Tetragonal Mg2Ta2Sc from first principles

Mg2Ta2Sc was modelled from Mg2Hf2Ti (I4/mmm) by replacing Ti by Sc, then replacing Hf by Ta.

Method
r2SCAN: meta-GGA DFT (VASP), gave the structure
HSE06: hybrid DFT (VASP), at the r2SCAN geometry
PBEsol: plane-wave DFT (VASP), relaxed for itself
SevenNet-0: machine-learned potential, relaxed for itself

Computing times, on virtual CPUs of a shared Intel Xeon server
Method | k-points | One run
r2SCAN (VASP) | 11×11×11 | 4.3 min on 1 CPU
PBEsol (VASP) | 11×11×11 | 1.7 min on 1 CPU
MS2 (VASP) | 11×11×11 | 2.8 min on 2 CPUs
HSE06 (VASP) | 10×10×10 | 23 min on 16 CPUs
N12-SX (VASP) | 10×10×10 | 26 min on 16 CPUs
SevenNet-0 | n/a | under 1 s on 1 CPU
One run is the wall time to compute the 5-atom cell from scratch, at fixed geometry with those k-points, plus any analysis of its bands, orbitals and charges, which differs between methods. HSE06 (VASP) takes its exact exchange from every second k-point along each axis. N12-SX (VASP) takes its exact exchange from every second k-point along each axis.

r2SCAN: This metal's shear constants change too much with the k-mesh or smearing to give. HSE06 tends to make a metal's bands too wide and its moments too large, so a GGA is often nearer to measurement. The density of states is a broadened average over interpolated bands, and can be 20% or more from the value at the Fermi level itself.

Structure
The crystal is tetragonal (I4/mmm). Its primitive cell in JSON:
{"lattice_angstrom": [[0.0, -2.9171, 0.0], [-2.9171, 0.0, 0.0], [1.4586, -1.4586, -11.7835]], "species": ["Mg", "Mg", "Sc", "Ta", "Ta"], "fractional": [[0.1962, 0.8038, 0.6075], [0.8038, 0.1962, 0.3925], [0.0, 0.0, 0.0], [0.402, 0.598, 0.196], [0.598, 0.402, 0.804]]}

Properties
Property | r2SCAN | HSE06 | PBEsol | SevenNet-0
Formation energy (eV/atom) | 0.203 | n/a | 0.215 | 0.225
Volume per atom (Å³) | 20.05 | n/a | 19.58 | 19.93
Bulk modulus (GPa) | 82 | n/a | 83 | n/a
Density of states at E_F (states/eV per atom) | 0.68 | 0.40 | 0.73 | n/a
Highest phonon at Γ (cm⁻¹) | n/a | n/a | 245 | 236

It has no band gap in r2SCAN, and the states at the Fermi level are mainly Ta d. It has none in HSE06 or N12-SX either.

Stability
At 0 K, PBEsol finds no imaginary vibration at the zone centre, though SevenNet-0 finds almost no stiffness against one strain. In r2SCAN it is unstable against its elements.